MgAl2Ga (I-4m2)

This crystal was derived from In3Ga (I4/mmm) by replacing 33.3% of the In by Mg in an ordered pattern, then replacing In by Al.

VASP relaxed the cell in r2SCAN, with PBE PAW potentials (Mg, Al, Ga_d), a 500 eV cutoff, Gaussian smearing of 0.1 eV. A copy was also relaxed with the machine-learned potential MACE-MPA-0.

Computing times, on virtual CPUs of a shared Intel Xeon server
Method | k-points | One run
r2SCAN (VASP) | 10×10×10 | 3.6 min on 1 CPU
SCAN (VASP) | 10×10×10 | 13 min on 1 CPU
MACE-MPA-0 | n/a | under 1 s on 1 CPU
One run is the wall time to compute the 4-atom cell from scratch, at fixed geometry with those k-points, plus any analysis of its bands, orbitals and charges, which differs between methods.

The Fermi velocity is from interpolated bands, which at times puts it 10 to 20% too low. The density of states is a broadened average over interpolated bands, and can be 20% or more from the value at the Fermi level itself.

The crystal is tetragonal, I-4m2 (No. 119), with a = 4.096 Å, c = 8.221 Å. Its sites are Ga 2a (0, 0, 0); Al 2c (0, 1/2, 1/4), 2b (0, 0, 1/2); Mg 2d (1/2, 0, 1/4).

Property | r2SCAN | MACE-MPA-0
Formation energy (eV/atom) | 0.003 | −0.018
Volume per atom (Å³) | 17.24 | 17.86
Bulk modulus (GPa) | n/a | 58
Density of states at E_F (states/eV per atom) | 0.33 | n/a
Mean Fermi velocity (10⁵ m/s) | 13.1 | n/a

It has no band gap in r2SCAN.

At 0 K, MACE-MPA-0 finds no imaginary vibration in a supercell of 64 atoms.